Relaxed structures: NaBrF2

A uniaxial stress strained NaBrF2 along [0001]. Positive strain is tensile. Indices refer to the conventional cell of the ordered crystal (P63/mmc). The atoms and the rest of the lattice relaxed, so that the only stress is the imposed one.

NaBrF2 (P63/mmc), relaxed in rSCAN (GPAW):
{"group": "P6_3/mmc", "cell": {"a": 3.729, "c": 11.788}, "sites": [["Br", "2c", "1/3", "2/3", 0.25], ["F", "4f", "1/3", "2/3", 0.0807], ["Na", "2a", 0, 0, 0]]}

NaBrF2 (P63/mmc), -0.5% uniaxial strain along [0001], relaxed in r2SCAN (our DFT code):
{"group": "P6_3/mmc", "cell": {"a": 3.773, "c": 11.724}, "sites": [["Br", "2c", "1/3", "2/3", 0.25], ["F", "4f", "1/3", "2/3", 0.0802], ["Na", "2a", 0, 0, 0]]}

NaBrF2 (P63/mmc), -0.5% uniaxial strain along [0001], relaxed in PBEsol (our DFT code):
{"group": "P6_3/mmc", "cell": {"a": 3.789, "c": 11.756}, "sites": [["Br", "2c", "1/3", "2/3", 0.25], ["F", "4f", "1/3", "2/3", 0.081], ["Na", "2a", 0, 0, 0]]}

NaBrF2 (P63/mmc), -0.5% uniaxial strain along [0001], relaxed in BEEF-vdW (VASP):
{"group": "P6_3/mmc", "cell": {"a": 3.848, "c": 12.143}, "sites": [["Br", "2c", "1/3", "2/3", 0.25], ["F", "4f", "1/3", "2/3", 0.0825], ["Na", "2a", 0, 0, 0]]}

NaBrF2 (P63/mmc), -0.5% uniaxial strain along [0001], relaxed in rSCAN (GPAW):
{"group": "P6_3/mmc", "cell": {"a": 3.737, "c": 11.729}, "sites": [["Br", "2c", "1/3", "2/3", 0.25], ["F", "4f", "1/3", "2/3", 0.08], ["Na", "2a", 0, 0, 0]]}

NaBrF2 (P63/mmc), -0.5% uniaxial strain along [0001], relaxed in LDA (SIESTA):
{"group": "P6_3/mmc", "cell": {"a": 3.657, "c": 11.59}, "sites": [["Br", "2c", "1/3", "2/3", 0.25], ["F", "4f", "1/3", "2/3", 0.0785], ["Na", "2a", 0, 0, 0]]}

NaBrF2 (P63/mmc), -1% uniaxial strain along [0001], relaxed in r2SCAN (our DFT code):
{"group": "P6_3/mmc", "cell": {"a": 3.78, "c": 11.665}, "sites": [["Br", "2c", "1/3", "2/3", 0.25], ["F", "4f", "1/3", "2/3", 0.0795], ["Na", "2a", 0, 0, 0]]}

NaBrF2 (P63/mmc), -1% uniaxial strain along [0001], relaxed in PBEsol (our DFT code):
{"group": "P6_3/mmc", "cell": {"a": 3.797, "c": 11.697}, "sites": [["Br", "2c", "1/3", "2/3", 0.25], ["F", "4f", "1/3", "2/3", 0.0802], ["Na", "2a", 0, 0, 0]]}

NaBrF2 (P63/mmc), -1% uniaxial strain along [0001], relaxed in BEEF-vdW (VASP):
{"group": "P6_3/mmc", "cell": {"a": 3.856, "c": 12.082}, "sites": [["Br", "2c", "1/3", "2/3", 0.25], ["F", "4f", "1/3", "2/3", 0.0819], ["Na", "2a", 0, 0, 0]]}

NaBrF2 (P63/mmc), -1% uniaxial strain along [0001], relaxed in rSCAN (GPAW):
{"group": "P6_3/mmc", "cell": {"a": 3.745, "c": 11.67}, "sites": [["Br", "2c", "1/3", "2/3", 0.25], ["F", "4f", "1/3", "2/3", 0.0793], ["Na", "2a", 0, 0, 0]]}

NaBrF2 (P63/mmc), -1% uniaxial strain along [0001], relaxed in LDA (SIESTA):
{"group": "P6_3/mmc", "cell": {"a": 3.665, "c": 11.531}, "sites": [["Br", "2c", "1/3", "2/3", 0.25], ["F", "4f", "1/3", "2/3", 0.0777], ["Na", "2a", 0, 0, 0]]}

NaBrF2 (P63/mmc), -1.5% uniaxial strain along [0001], relaxed in r2SCAN (our DFT code):
{"group": "P6_3/mmc", "cell": {"a": 3.788, "c": 11.607}, "sites": [["Br", "2c", "1/3", "2/3", 0.25], ["F", "4f", "1/3", "2/3", 0.0788], ["Na", "2a", 0, 0, 0]]}

NaBrF2 (P63/mmc), -1.5% uniaxial strain along [0001], relaxed in PBEsol (our DFT code):
{"group": "P6_3/mmc", "cell": {"a": 3.805, "c": 11.638}, "sites": [["Br", "2c", "1/3", "2/3", 0.25], ["F", "4f", "1/3", "2/3", 0.0795], ["Na", "2a", 0, 0, 0]]}

NaBrF2 (P63/mmc), -1.5% uniaxial strain along [0001], relaxed in BEEF-vdW (VASP):
{"group": "P6_3/mmc", "cell": {"a": 3.864, "c": 12.021}, "sites": [["Br", "2c", "1/3", "2/3", 0.25], ["F", "4f", "1/3", "2/3", 0.0812], ["Na", "2a", 0, 0, 0]]}

NaBrF2 (P63/mmc), -1.5% uniaxial strain along [0001], relaxed in rSCAN (GPAW):
{"group": "P6_3/mmc", "cell": {"a": 3.753, "c": 11.611}, "sites": [["Br", "2c", "1/3", "2/3", 0.25], ["F", "4f", "1/3", "2/3", 0.0786], ["Na", "2a", 0, 0, 0]]}

NaBrF2 (P63/mmc), -1.5% uniaxial strain along [0001], relaxed in LDA (SIESTA):
{"group": "P6_3/mmc", "cell": {"a": 3.673, "c": 11.473}, "sites": [["Br", "2c", "1/3", "2/3", 0.25], ["F", "4f", "1/3", "2/3", 0.077], ["Na", "2a", 0, 0, 0]]}

NaBrF2 (P63/mmc), -1.5% uniaxial strain along [0001], other dimensions held, relaxed in r2SCAN (our DFT code):
{"group": "P6_3/mmc", "cell": {"a": 3.765, "c": 11.607}, "sites": [["Br", "2c", "1/3", "2/3", 0.25], ["F", "4f", "1/3", "2/3", 0.0789], ["Na", "2a", 0, 0, 0]]}

NaBrF2 (P63/mmc), -1.5% uniaxial strain along [0001], other dimensions held, relaxed in PBEsol (our DFT code):
{"group": "P6_3/mmc", "cell": {"a": 3.781, "c": 11.638}, "sites": [["Br", "2c", "1/3", "2/3", 0.25], ["F", "4f", "1/3", "2/3", 0.0796], ["Na", "2a", 0, 0, 0]]}

NaBrF2 (P63/mmc), -1.5% uniaxial strain along [0001], other dimensions held, relaxed in BEEF-vdW (VASP):
{"group": "P6_3/mmc", "cell": {"a": 3.839, "c": 12.021}, "sites": [["Br", "2c", "1/3", "2/3", 0.25], ["F", "4f", "1/3", "2/3", 0.0813], ["Na", "2a", 0, 0, 0]]}

NaBrF2 (P63/mmc), -1.5% uniaxial strain along [0001], other dimensions held, relaxed in rSCAN (GPAW):
{"group": "P6_3/mmc", "cell": {"a": 3.729, "c": 11.611}, "sites": [["Br", "2c", "1/3", "2/3", 0.25], ["F", "4f", "1/3", "2/3", 0.0787], ["Na", "2a", 0, 0, 0]]}

NaBrF2 (P63/mmc), -1.5% uniaxial strain along [0001], other dimensions held, relaxed in LDA (SIESTA):
{"group": "P6_3/mmc", "cell": {"a": 3.649, "c": 11.473}, "sites": [["Br", "2c", "1/3", "2/3", 0.25], ["F", "4f", "1/3", "2/3", 0.0772], ["Na", "2a", 0, 0, 0]]}
